SrAsO3 (C2/m)

SrAsO3 was derived from SrBiO3 (C2/m) by replacing Bi by Sb, then replacing Sb by As.

HSE06: hybrid DFT (VASP), gave the structure
r2SCAN: meta-GGA DFT (VASP), relaxed for itself
SevenNet-l3i5: machine-learned potential, relaxed for itself
LAK: meta-GGA DFT (VASP), at the HSE06 geometry

Computing times, on virtual CPUs of a shared Intel Xeon server
Method | k-points | One run
HSE06 (VASP) | 3×3×3 | 5.5 min on 8 CPUs
r2SCAN (VASP) | 6×6×6 | 3.9 min on 2 CPUs
LAK (VASP) | 6×6×6 | 4.3 min on 2 CPUs
mTASK (VASP) | 6×6×6 | 5.8 min on 1 CPU
HSE12s (VASP) | 3×3×3 | 5.9 min on 8 CPUs
SevenNet-l3i5 | n/a | 1.5 s on 1 CPU
One run is the wall time to compute the 10-atom cell from scratch, at fixed geometry with those k-points, plus any analysis of its bands, orbitals and charges, which differs between methods. Semilocal runs correct the energies, forces and stresses of HSE06 (VASP) and HSE12s (VASP) for a coarse k-mesh, and a single run's time leaves them out.

A machine-learned potential finds that this structure, once disturbed, distorts and gains at least 113 meV per atom. The HSE06 k-mesh is coarse, which can put its gap about 0.05 eV off.

data_SrAsO3
_symmetry_space_group_name_H-M 'C2/m'
_symmetry_Int_Tables_number 12
_cell_length_a 9.61
_cell_length_b 5.545
_cell_length_c 5.575
_cell_angle_alpha 90
_cell_angle_beta 125.38
_cell_angle_gamma 90
loop_
_atom_site_label
_atom_site_fract_x
_atom_site_fract_y
_atom_site_fract_z
O1 0.2652 0 0.2268
O2 0.0198 0.2642 0.2857
Sr1 0.2497 0 0.7485
As1 0 0 0
As2 0 0.5 0.5

Property | Method and value
Band gap (eV) | HSE06 gives 1.53, r2SCAN gives 0.85, LAK gives 1.10
Formation energy (eV/atom) | HSE06 gives −1.927, r2SCAN gives −2.092, SevenNet-l3i5 gives −1.887
Volume per atom (Å³) | HSE06 gives 12.11, r2SCAN gives 12.19, SevenNet-l3i5 gives 12.62

In HSE06 the gap is indirect.

At 0 K, SevenNet-l3i5 finds it unstable, with imaginary vibration at the zone centre (down to 84i cm⁻¹).